Computed properties of In6GaAs3Sb4 (Cm)

The starting structure is that of InSb (F-43m), with 3/7 of the Sb replaced by As and 1/7 of the In replaced by Ga in one ordered arrangement.

We optimised the atoms and lattice with plane-wave r2SCAN in VASP, keeping the symmetry. For comparison we relaxed it with PBEsol (VASP) and the machine-learned potential PET-MAD-S 1.6+D3(BJ).

Computing times, on virtual CPUs of a shared Intel Xeon server
Method | k-points | One run
r2SCAN (VASP) | 6×6×3 | 4.6 min on 16 CPUs
PBEsol (VASP) | 6×6×3 | 3.5 min on 8 CPUs
PBE0 (VASP) | 3×3×2 | 12 min on 16 CPUs
HSE06 (VASP) | 3×3×2 | 12 min on 16 CPUs
PET-MAD-S 1.6+D3(BJ) | n/a | under 1 s on 1 CPU
One run is the wall time to compute the 14-atom cell from scratch, at fixed geometry with those k-points, plus any analysis of its bands, orbitals and charges, which differs between methods.

The crystal is monoclinic (Cm). Its primitive cell in extended XYZ format, in Å:
14
Lattice="0 -4.463 0 -9.7015 2.2315 -0.0203 4.0638 0 -10.1088" pbc="T T T"
Ga -3.487 -2.232 -1.379
As -0.425 -2.232 -9.204
As 0.43 -2.232 -4.605
As -2.215 0 -1.746
In -0.196 0 -0.026
In 1.287 -2.232 -7.138
In -0.994 0 -4.135
In -1.884 0 -8.89
In -4.506 -2.232 -5.826
In -7.168 0 -3.013
Sb -2.876 0 -6.243
Sb -5.467 -2.232 -3.188
Sb -8.246 0 -0.425
Sb 2.936 0 -7.484

Ga has 3 As at 2.49 to 2.59 and 1 Sb at 2.68 Å.

Method | Formation energy (eV/atom) | Volume per atom (Å³) | Bulk modulus (GPa)
r2SCAN | −0.276 | 31.29 | n/a
PBEsol | −0.108 | 30.85 | n/a
PET-MAD-S 1.6+D3(BJ) | −0.248 | 30.57 | 49

It has no band gap in r2SCAN.

At 0 K, PET-MAD-S 1.6+D3(BJ) finds no imaginary vibration in a supercell of 56 atoms.